Relaxed structures: SnSe2

A uniaxial stress strained SnSe2 along [11-20]. Positive strain is tensile. The atoms and the rest of the lattice relaxed, so that the only stress is the imposed one.

SnSe2 (P-3m1), +0.75% uniaxial strain along [11-20], relaxed in PBE+D3(BJ) (VASP):
{"group": "C2/m", "cell": {"a": 6.642, "b": 3.87, "c": 5.992, "beta": 90.08}, "sites": [["Se", "4i", 0.1666, 0.5, 0.2654], ["Sn", "2a", 0, 0, 0]]}

SnSe2 (P-3m1), +1.5% uniaxial strain along [11-20], relaxed in PBE+D3(BJ) (VASP):
{"group": "C2/m", "cell": {"a": 6.634, "b": 3.899, "c": 5.965, "beta": 90.21}, "sites": [["Se", "4i", 0.1668, 0.5, 0.266], ["Sn", "2a", 0, 0, 0]]}

SnSe2 (P-3m1), +2.25% uniaxial strain along [11-20], relaxed in PBE+D3(BJ) (VASP):
{"group": "C2/m", "cell": {"a": 6.624, "b": 3.928, "c": 5.941, "beta": 90.21}, "sites": [["Se", "4i", 0.1666, 0.5, 0.2664], ["Sn", "2a", 0, 0, 0]]}

SnSe2 (P-3m1), +2.25% uniaxial strain along [11-20], other dimensions held, relaxed in PBE+D3(BJ) (VASP):
{"group": "C2/m", "cell": {"a": 6.654, "b": 3.928, "c": 6.007, "beta": 90.0}, "sites": [["Se", "4i", 0.1661, 0.5, 0.7365], ["Sn", "2a", 0, 0, 0]]}
